Relaxed structures: NbAu

Films of NbAu with (100) faces were cut to different thicknesses. Each has the bulk's composition, and bare surfaces. Indices refer to the conventional cell of the ordered crystal (Cmme). On the tetragonal axes of the simpler crystal in which Nb and Au aren't told apart, (100) is of the type {001}. The in-plane lattice was held at the bulk's, and all atoms relaxed.

NbAu (Cmme), relaxed in r2SCAN:
{"group": "Cmme", "cell": {"a": 3.733, "b": 4.272, "c": 8.858}, "sites": [["Au", "4g", 0, 0.25, 0.3706], ["Nb", "4g", 0, 0.25, 0.8719]]}

NbAu (Cmme), relaxed in r2SCAN+D3(BJ):
{"group": "Cmme", "cell": {"a": 3.707, "b": 4.245, "c": 8.818}, "sites": [["Au", "4g", 0, 0.25, 0.3713], ["Nb", "4g", 0, 0.25, 0.8717]]}

The (100) surface of NbAu (Cmme), 3.6 Å film, relaxed in r2SCAN:
8
Lattice="8.8583 0 0 0 4.2727 0 0 0 14.7974" pbc="T T F"
Au 3.242 1.068 6.44
Au 5.616 3.205 6.44
Nb 7.769 1.068 6.575
Nb 1.089 3.205 6.575
Nb 1.089 1.068 8.223
Nb 7.769 3.205 8.223
Au 5.616 1.068 8.357
Au 3.242 3.205 8.357

The (100) surface of NbAu (Cmme), 3.6 Å film, relaxed in PBEsol:
8
Lattice="8.8021 0 0 0 4.2218 0 0 0 14.7974" pbc="T T F"
Au 3.242 1.055 6.467
Au 5.56 3.166 6.467
Nb 7.714 1.055 6.571
Nb 1.088 3.166 6.571
Nb 1.088 1.055 8.227
Nb 7.714 3.166 8.227
Au 5.56 1.055 8.33
Au 3.242 3.166 8.33

The (100) surface of NbAu (Cmme), 3.6 Å film, relaxed in r2SCAN+D3(BJ):
8
Lattice="8.8172 0 0 0 4.2448 0 0 0 14.7974" pbc="T T F"
Au 3.239 1.061 6.428
Au 5.578 3.184 6.428
Nb 7.724 1.061 6.569
Nb 1.093 3.184 6.569
Nb 1.093 1.061 8.228
Nb 7.724 3.184 8.228
Au 5.578 1.061 8.369
Au 3.239 3.184 8.369

The (100) surface of NbAu (Cmme), 5.4 Å film, relaxed in r2SCAN:
12
Lattice="8.8583 0 0 0 4.2727 0 0 0 16.5948" pbc="T T F"
Au 3.305 1.068 6.335
Au 5.553 3.205 6.335
Nb 7.865 1.068 6.641
Nb 0.994 3.205 6.641
Nb 1.245 1.068 8.297
Au 5.504 1.068 8.297
Au 3.354 3.205 8.297
Nb 7.614 3.205 8.297
Nb 7.865 1.068 9.954
Nb 0.994 3.205 9.954
Au 3.305 1.068 10.26
Au 5.553 3.205 10.26

The (100) surface of NbAu (Cmme), 5.4 Å film, relaxed in PBEsol:
12
Lattice="8.8021 0 0 0 4.2218 0 0 0 16.5948" pbc="T T F"
Au 3.326 1.055 6.372
Au 5.476 3.166 6.372
Nb 7.805 1.055 6.653
Nb 0.997 3.166 6.653
Nb 1.243 1.055 8.297
Au 5.48 1.055 8.297
Au 3.322 3.166 8.297
Nb 7.56 3.166 8.297
Nb 7.805 1.055 9.941
Nb 0.997 3.166 9.941
Au 3.326 1.055 10.223
Au 5.476 3.166 10.223

The (100) surface of NbAu (Cmme), 5.4 Å film, relaxed in r2SCAN+D3(BJ):
12
Lattice="8.8172 0 0 0 4.2448 0 0 0 16.5948" pbc="T T F"
Au 3.291 1.061 6.321
Au 5.526 3.184 6.321
Nb 7.823 1.061 6.632
Nb 0.994 3.184 6.632
Nb 1.245 1.061 8.297
Au 5.47 1.061 8.297
Au 3.348 3.184 8.297
Nb 7.573 3.184 8.297
Nb 7.823 1.061 9.963
Nb 0.994 3.184 9.963
Au 3.291 1.061 10.273
Au 5.526 3.184 10.273

The (100) surface of NbAu (Cmme), 7.2 Å film, relaxed in r2SCAN:
16
Lattice="8.8583 0 0 0 4.2727 0 0 0 18.3922" pbc="T T F"
Au 2.9 1.068 6.148
Au 5.959 3.205 6.148
Nb 7.904 1.068 6.683
Nb 0.954 3.205 6.683
Au 5.398 1.068 8.075
Au 3.46 3.205 8.075
Nb 1.265 1.068 8.371
Nb 7.593 3.205 8.371
Nb 7.593 1.068 10.021
Nb 1.265 3.205 10.021
Au 3.46 1.068 10.317
Au 5.398 3.205 10.317
Nb 0.954 1.068 11.709
Nb 7.904 3.205 11.709
Au 5.959 1.068 12.244
Au 2.9 3.205 12.244

The (100) surface of NbAu (Cmme), 7.2 Å film, relaxed in PBEsol:
16
Lattice="8.8021 0 0 0 4.2218 0 0 0 18.3922" pbc="T T F"
Au 3.013 1.055 6.253
Au 5.789 3.166 6.253
Nb 7.838 1.055 6.671
Nb 0.964 3.166 6.671
Au 5.386 1.055 8.129
Au 3.416 3.166 8.129
Nb 1.242 1.055 8.363
Nb 7.561 3.166 8.363
Nb 7.561 1.055 10.029
Nb 1.242 3.166 10.029
Au 3.416 1.055 10.263
Au 5.386 3.166 10.263
Nb 0.964 1.055 11.722
Nb 7.838 3.166 11.722
Au 5.789 1.055 12.139
Au 3.013 3.166 12.139

The (100) surface of NbAu (Cmme), 7.2 Å film, relaxed in r2SCAN+D3(BJ):
16
Lattice="8.8172 0 0 0 4.2448 0 0 0 18.3922" pbc="T T F"
Au 2.961 1.061 6.179
Au 5.856 3.184 6.179
Nb 7.86 1.061 6.659
Nb 0.957 3.184 6.659
Au 5.384 1.061 8.101
Au 3.433 3.184 8.101
Nb 1.253 1.061 8.362
Nb 7.564 3.184 8.362
Nb 7.564 1.061 10.03
Nb 1.253 3.184 10.03
Au 3.433 1.061 10.292
Au 5.384 3.184 10.292
Nb 0.957 1.061 11.734
Nb 7.86 3.184 11.734
Au 5.856 1.061 12.214
Au 2.961 3.184 12.214
